Relaxed structures: CrAsS4

Biaxial strain was applied to a sheet of CrAsS4 in its plane. Positive strain is tensile. Only the atoms relaxed in the strained cells.

A sheet of CrAsS4, +0.75% biaxial strain in its plane, spin-polarized, not the ground state, relaxed in r2SCAN (VASP):
12
Lattice="6.7758 -0.0843 0 -2.715 6.2086 0 0 0 16.7525" pbc="T T F"
S 3.388 2.273 6.559
S -1.396 5.361 6.559
S 0.138 2.182 7.172
As 5.06 3.326 7.397
S 1.974 5.373 7.401
Cr 0.018 0.027 8.376
Cr 2.076 3.131 8.376
S 4.181 3.909 9.352
As 1.094 5.956 9.356
S 1.956 0.976 9.58
S 5.482 0.801 10.194
S 0.775 4.005 10.194

A sheet of CrAsS4, +0.75% biaxial strain in its plane, spin-polarized, not the ground state, relaxed in PBEsol (GPAW):
12
Lattice="6.7379 -0.2025 0 -2.8091 6.1277 0 0 0 16.7525" pbc="T T F"
S 3.303 2.09 6.656
S -1.423 5.327 6.656
S 0.17 2.086 7.136
S 1.93 5.184 7.35
As 5.027 3.131 7.498
Cr 0.027 0.041 8.376
Cr 1.999 3.015 8.376
As 0.928 5.849 9.254
S 4.024 3.796 9.402
S 1.855 0.969 9.617
S 5.461 0.763 10.096
S 0.639 3.856 10.096

A sheet of CrAsS4, +1.5% biaxial strain in its plane, spin-polarized, not the ground state, relaxed in r2SCAN (VASP):
12
Lattice="6.8262 -0.0849 0 -2.7352 6.2548 0 0 0 16.7525" pbc="T T F"
S 3.427 2.293 6.574
S -1.404 5.387 6.574
S 0.133 2.202 7.189
As 5.1 3.35 7.413
S 2 5.405 7.395
Cr 0.016 0.024 8.376
Cr 2.094 3.158 8.376
As 1.101 6.001 9.339
S 4.2 3.946 9.358
S 1.976 0.979 9.563
S 5.509 0.803 10.178
S 0.779 4.049 10.178

A sheet of CrAsS4, +1.5% biaxial strain in its plane, spin-polarized, not the ground state, relaxed in PBEsol (GPAW):
12
Lattice="6.7881 -0.204 0 -2.83 6.1734 0 0 0 16.7525" pbc="T T F"
S 3.344 2.108 6.677
S -1.429 5.351 6.677
S 0.168 2.104 7.151
S 1.961 5.212 7.343
As 5.067 3.152 7.524
Cr 0.026 0.039 8.376
Cr 2.015 3.039 8.376
As 0.931 5.895 9.229
S 4.038 3.835 9.41
S 1.872 0.974 9.601
S 5.485 0.766 10.076
S 0.64 3.9 10.076

A sheet of CrAsS4, +2.25% biaxial strain in its plane, spin-polarized, not the ground state, relaxed in r2SCAN (VASP):
12
Lattice="6.8766 -0.0856 0 -2.7554 6.301 0 0 0 16.7525" pbc="T T F"
S 3.466 2.315 6.588
S -1.414 5.412 6.588
S 0.127 2.223 7.208
As 5.138 3.374 7.428
S 2.026 5.438 7.389
Cr 0.013 0.02 8.376
Cr 2.112 3.185 8.376
As 1.108 6.046 9.324
S 4.22 3.983 9.363
S 1.998 0.982 9.545
S 5.536 0.804 10.164
S 0.784 4.093 10.164

A sheet of CrAsS4, +2.25% biaxial strain in its plane, spin-polarized, not the ground state, relaxed in PBEsol (GPAW):
12
Lattice="6.8382 -0.2055 0 -2.851 6.219 0 0 0 16.7525" pbc="T T F"
S 3.385 2.127 6.697
S -1.437 5.374 6.697
S 0.166 2.122 7.167
S 1.992 5.24 7.335
As 5.108 3.174 7.549
Cr 0.025 0.038 8.376
Cr 2.031 3.063 8.376
As 0.936 5.94 9.203
S 4.051 3.875 9.418
S 1.89 0.979 9.586
S 5.509 0.768 10.056
S 0.642 3.946 10.056
